HfTaSi4 (F222)

HfTaSi4 was built from HfTiSi4 (F222; itself made from TiSi2 by substitution) by replacing Ti by Ta.

Method
PBE: plane-wave DFT (GPAW), gave the structure
PET-OMat-S: machine-learned potential, relaxed for itself

Computing times, on virtual CPUs of a shared server
Method | k-points | One run
PBE (GPAW) | 10×10×10 | 3.4 min on 8 CPUs
SCAN (VASP) | 10×10×10 | not given
PET-OMat-S | n/a | under 1 s on 1 CPU
One run is the wall time to compute the 6-atom cell from scratch, at fixed geometry with those k-points, plus any analysis of its bands, orbitals and charges, which differs between methods.

The density of states is a broadened average over interpolated bands, and can be 20% or more from the value at the Fermi level itself.

Properties
Property | Method and value
Formation energy (eV/atom) | PBE gives −0.481, PET-OMat-S gives −0.459
Volume per atom (Å³) | PBE gives 15.43, PET-OMat-S gives 15.42
Bulk modulus (GPa) | PET-OMat-S gives 160
Density of states at E_F (states/eV per atom) | PBE gives 0.23

It has no band gap in PBE, and the states at the Fermi level are mainly Ta d, Hf d and Si p.

Stability
At 0 K, PET-OMat-S finds no imaginary vibration in a supercell of 48 atoms.

Structure
{"space_group": "F222 (No. 22)", "abc_angstrom": [4.947, 8.502, 8.803], "angles": [90, 90, 90], "sites": [["Si", "8f", 0, 0.1551, 0], ["Si", "8i", 0.25, 0.0973, 0.25], ["Ta", "4b", 0, 0, 0.5], ["Hf", "4d", 0.25, 0.25, 0.75]]}